Relaxed structures: Zn2V2O7

Biaxial strain was applied to Zn2V2O7 in the (010) plane. Positive strain is tensile. The atoms and the rest of the lattice relaxed, so that the only stress is the imposed one.

Zn2V2O7 (C2/m), +1% biaxial strain in the (010) plane, relaxed in PBEsol (Quantum ESPRESSO):
{"group": "C2/m", "cell": {"a": 6.502, "b": 8.381, "c": 5.033, "beta": 104.19}, "sites": [["O", "2a", 0, 0, 0], ["O", "4i", 0.0751, 0.5, 0.7777], ["O", "8j", 0.2232, 0.1687, 0.7104], ["V", "4i", 0.2397, 0, 0.9011], ["Zn", "4h", 0, 0.3144, 0.5]]}

Zn2V2O7 (C2/m), +2% biaxial strain in the (010) plane, relaxed in PBEsol (Quantum ESPRESSO):
{"group": "C2/m", "cell": {"a": 6.566, "b": 8.28, "c": 5.083, "beta": 104.19}, "sites": [["O", "2a", 0, 0, 0], ["O", "4i", 0.0764, 0.5, 0.7786], ["O", "8j", 0.2229, 0.1695, 0.7124], ["V", "4i", 0.2385, 0, 0.9039], ["Zn", "4h", 0, 0.3142, 0.5]]}

Zn2V2O7 (C2/m), +3% biaxial strain in the (010) plane, relaxed in PBEsol (Quantum ESPRESSO):
{"group": "C2/m", "cell": {"a": 6.631, "b": 8.187, "c": 5.133, "beta": 104.19}, "sites": [["O", "2a", 0, 0, 0], ["O", "4i", 0.0778, 0.5, 0.7794], ["O", "8j", 0.2225, 0.1702, 0.7145], ["V", "4i", 0.2373, 0, 0.9067], ["Zn", "4h", 0, 0.314, 0.5]]}

Zn2V2O7 (C2/m), +3% biaxial strain in the (010) plane, other dimensions held, relaxed in PBEsol (Quantum ESPRESSO):
{"group": "C2/m", "cell": {"a": 6.631, "b": 8.487, "c": 5.133, "beta": 104.19}, "sites": [["O", "2a", 0, 0, 0], ["O", "4i", 0.0799, 0.5, 0.7804], ["O", "8j", 0.219, 0.1655, 0.7104], ["V", "4i", 0.2359, 0, 0.902], ["Zn", "4h", 0, 0.3161, 0.5]]}
